Computed properties of CaCo2ZrO6 (R32)

This crystal was derived from CaCo2HfO6 (R32; itself made from LaNiO3 by substitution) by replacing Hf by Sn, then replacing Sn by Zr.

How was it computed?
PBEsol: plane-wave DFT (VASP), gave the structure
PBE+U: local-orbital DFT (GPAW; U = 3.3 eV on Co 3d), at the PBEsol geometry
MACE-MPA-0: machine-learned potential, relaxed for itself
r2SCAN: meta-GGA DFT (VASP), at the PBEsol geometry

Computing times, on virtual CPUs of a shared server
Method | k-points | One run
PBEsol (VASP) | 8×8×8 | not given
PBE+U (GPAW) | 8×8×8 | 25 min on 2 CPUs
r2SCAN (VASP) | 8×8×8 | not given
MACE-MPA-0 | n/a | under 1 s on 1 CPU
One run is the wall time to compute the 10-atom cell from scratch, at fixed geometry with those k-points, plus any analysis of its bands, orbitals and charges, which differs between methods.

A machine-learned potential finds that this structure, once disturbed, distorts and gains at least 48 meV per atom. The properties listed below are for a state with no moment on Co.

Where are the atoms?
data_CaCo2ZrO6
_symmetry_space_group_name_H-M 'R32'
_symmetry_Int_Tables_number 155
_cell_length_a 5.272
_cell_length_b 5.272
_cell_length_c 11.98
_cell_angle_alpha 90
_cell_angle_beta 90
_cell_angle_gamma 120
loop_
_atom_site_label
_atom_site_fract_x
_atom_site_fract_y
_atom_site_fract_z
O1 0 0.39 0
O2 0 0.5851 0.5
Ca1 0 0 0.5
Co1 0 0 0.2505
Zr1 0 0 0

Ca has 3 O at 2.19 Å; Zr has 3 O at 2.06 Å; Co has 6 O at 1.88 to 1.91 Å.

What does the calculation predict?
Property | Method and value
Band gap (eV) | PBEsol gives 0.25, PBE+U gives 1.63, r2SCAN gives 0.93
Formation energy (eV/atom) | PBEsol gives −2.136
Volume per atom (Å³) | PBEsol gives 9.61, MACE-MPA-0 gives 10.49

What is known of its stability?
At 0 K, MACE-MPA-0 finds it unstable, with imaginary vibration at the zone centre (down to 223i cm⁻¹).